Relaxed structures: Hf4GeC2S

In Hf4GeC2S, every Hf atom was replaced by Ti or Zr. Each began in the structure of Hf4GeC2S, and the atoms and the lattice relaxed within its symmetry.

Hf4GeC2S (P-6m2), relaxed in LDA (VASP):
{"group": "P-6m2", "cell": {"a": 3.28, "c": 12.638}, "sites": [["C", "2h", "1/3", "2/3", 0.2621], ["Ge", "1e", "2/3", "1/3", 0], ["Hf", "2g", 0, 0, 0.1664], ["Hf", "2i", "2/3", "1/3", 0.3593], ["S", "1b", 0, 0, 0.5]]}

Hf4GeC2S (P-6m2), relaxed in r2SCAN+rVV10 (VASP):
{"group": "P-6m2", "cell": {"a": 3.325, "c": 12.702}, "sites": [["C", "2h", "1/3", "2/3", 0.262], ["Ge", "1e", "2/3", "1/3", 0], ["Hf", "2g", 0, 0, 0.1653], ["Hf", "2i", "2/3", "1/3", 0.3579], ["S", "1b", 0, 0, 0.5]]}

Hf4GeC2S (P-6m2), relaxed in rMS-RPBEl (VASP):
{"group": "P-6m2", "cell": {"a": 3.325, "c": 12.784}, "sites": [["C", "2h", "1/3", "2/3", 0.2623], ["Ge", "1e", "2/3", "1/3", 0], ["Hf", "2g", 0, 0, 0.1664], ["Hf", "2i", "2/3", "1/3", 0.3582], ["S", "1b", 0, 0, 0.5]]}

Hf4GeC2S (P-6m2), relaxed in rev-vdW-DF2 (CP2K):
{"group": "P-6m2", "cell": {"a": 3.32, "c": 12.785}, "sites": [["C", "2h", "1/3", "2/3", 0.2632], ["Ge", "1e", "2/3", "1/3", 0], ["Hf", "2g", 0, 0, 0.1679], ["Hf", "2i", "2/3", "1/3", 0.3581], ["S", "1b", 0, 0, 0.5]]}

Ti4GeC2S (P-6m2), relaxed in PBEsol (our DFT code):
{"group": "P-6m2", "cell": {"a": 3.108, "c": 12.013}, "sites": [["C", "2h", "1/3", "2/3", 0.264], ["Ge", "1e", "2/3", "1/3", 0], ["S", "1b", 0, 0, 0.5], ["Ti", "2g", 0, 0, 0.1715], ["Ti", "2i", "2/3", "1/3", 0.3602]]}

Ti4GeC2S (P-6m2), relaxed in LDA (VASP):
{"group": "P-6m2", "cell": {"a": 3.09, "c": 11.931}, "sites": [["C", "2h", "1/3", "2/3", 0.2637], ["Ge", "1e", "2/3", "1/3", 0], ["S", "1b", 0, 0, 0.5], ["Ti", "2g", 0, 0, 0.171], ["Ti", "2i", "2/3", "1/3", 0.3602]]}

Ti4GeC2S (P-6m2), relaxed in r2SCAN+rVV10 (VASP):
{"group": "P-6m2", "cell": {"a": 3.139, "c": 12.043}, "sites": [["C", "2h", "1/3", "2/3", 0.2634], ["Ge", "1e", "2/3", "1/3", 0], ["S", "1b", 0, 0, 0.5], ["Ti", "2g", 0, 0, 0.1703], ["Ti", "2i", "2/3", "1/3", 0.3591]]}

Ti4GeC2S (P-6m2), relaxed in rMS-RPBEl (VASP):
{"group": "P-6m2", "cell": {"a": 3.147, "c": 12.117}, "sites": [["C", "2h", "1/3", "2/3", 0.2637], ["Ge", "1e", "2/3", "1/3", 0], ["S", "1b", 0, 0, 0.5], ["Ti", "2g", 0, 0, 0.1705], ["Ti", "2i", "2/3", "1/3", 0.3594]]}

Ti4GeC2S (P-6m2), relaxed in rev-vdW-DF2 (CP2K):
{"group": "P-6m2", "cell": {"a": 3.141, "c": 12.093}, "sites": [["C", "2h", "1/3", "2/3", 0.2647], ["Ge", "1e", "2/3", "1/3", 0], ["S", "1b", 0, 0, 0.5], ["Ti", "2g", 0, 0, 0.1728], ["Ti", "2i", "2/3", "1/3", 0.3602]]}

Zr4GeC2S (P-6m2), relaxed in LDA (VASP):
{"group": "P-6m2", "cell": {"a": 3.326, "c": 12.832}, "sites": [["C", "2h", "1/3", "2/3", 0.262], ["Ge", "1e", "2/3", "1/3", 0], ["S", "1b", 0, 0, 0.5], ["Zr", "2g", 0, 0, 0.1662], ["Zr", "2i", "2/3", "1/3", 0.3602]]}

Zr4GeC2S (P-6m2), relaxed in r2SCAN+rVV10 (VASP):
{"group": "P-6m2", "cell": {"a": 3.378, "c": 12.919}, "sites": [["C", "2h", "1/3", "2/3", 0.2619], ["Ge", "1e", "2/3", "1/3", 0], ["S", "1b", 0, 0, 0.5], ["Zr", "2g", 0, 0, 0.1651], ["Zr", "2i", "2/3", "1/3", 0.3588]]}

Zr4GeC2S (P-6m2), relaxed in rMS-RPBEl (VASP):
{"group": "P-6m2", "cell": {"a": 3.378, "c": 13.004}, "sites": [["C", "2h", "1/3", "2/3", 0.2623], ["Ge", "1e", "2/3", "1/3", 0], ["S", "1b", 0, 0, 0.5], ["Zr", "2g", 0, 0, 0.1663], ["Zr", "2i", "2/3", "1/3", 0.3589]]}

Zr4GeC2S (P-6m2), relaxed in rev-vdW-DF2 (CP2K):
{"group": "P-6m2", "cell": {"a": 3.368, "c": 12.988}, "sites": [["C", "2h", "1/3", "2/3", 0.2631], ["Ge", "1e", "2/3", "1/3", 0], ["S", "1b", 0, 0, 0.5], ["Zr", "2g", 0, 0, 0.1677], ["Zr", "2i", "2/3", "1/3", 0.3602]]}

Ti4GeC2S (P-6m2), held on the lattice of Hf4GeC2S, relaxed in r2SCAN (our DFT code):
{"group": "P-6m2", "cell": {"a": 3.337, "c": 12.745}, "sites": [["C", "2h", "1/3", "2/3", 0.2689], ["Ge", "1e", "2/3", "1/3", 0], ["S", "1b", 0, 0, 0.5], ["Ti", "2g", 0, 0, 0.1826], ["Ti", "2i", "2/3", "1/3", 0.3589]]}

Ti4GeC2S (P-6m2), held on the lattice of Hf4GeC2S, relaxed in PBEsol (our DFT code):
{"group": "P-6m2", "cell": {"a": 3.302, "c": 12.717}, "sites": [["C", "2h", "1/3", "2/3", 0.27], ["Ge", "1e", "2/3", "1/3", 0], ["S", "1b", 0, 0, 0.5], ["Ti", "2g", 0, 0, 0.1839], ["Ti", "2i", "2/3", "1/3", 0.3603]]}

Ti4GeC2S (P-6m2), held on the lattice of Hf4GeC2S, relaxed in LDA (VASP):
{"group": "P-6m2", "cell": {"a": 3.28, "c": 12.637}, "sites": [["C", "2h", "1/3", "2/3", 0.2698], ["Ge", "1e", "2/3", "1/3", 0], ["S", "1b", 0, 0, 0.5], ["Ti", "2g", 0, 0, 0.1836], ["Ti", "2i", "2/3", "1/3", 0.3605]]}

Ti4GeC2S (P-6m2), held on the lattice of Hf4GeC2S, relaxed in r2SCAN+rVV10 (VASP):
{"group": "P-6m2", "cell": {"a": 3.325, "c": 12.702}, "sites": [["C", "2h", "1/3", "2/3", 0.2683], ["Ge", "1e", "2/3", "1/3", 0], ["S", "1b", 0, 0, 0.5], ["Ti", "2g", 0, 0, 0.181], ["Ti", "2i", "2/3", "1/3", 0.3589]]}

Ti4GeC2S (P-6m2), held on the lattice of Hf4GeC2S, relaxed in rMS-RPBEl (VASP):
{"group": "P-6m2", "cell": {"a": 3.325, "c": 12.784}, "sites": [["C", "2h", "1/3", "2/3", 0.2685], ["Ge", "1e", "2/3", "1/3", 0], ["S", "1b", 0, 0, 0.5], ["Ti", "2g", 0, 0, 0.1813], ["Ti", "2i", "2/3", "1/3", 0.3588]]}

Ti4GeC2S (P-6m2), held on the lattice of Hf4GeC2S, relaxed in rev-vdW-DF2 (CP2K):
{"group": "P-6m2", "cell": {"a": 3.32, "c": 12.785}, "sites": [["C", "2h", "1/3", "2/3", 0.2707], ["Ge", "1e", "2/3", "1/3", 0], ["S", "1b", 0, 0, 0.5], ["Ti", "2g", 0, 0, 0.1852], ["Ti", "2i", "2/3", "1/3", 0.3608]]}
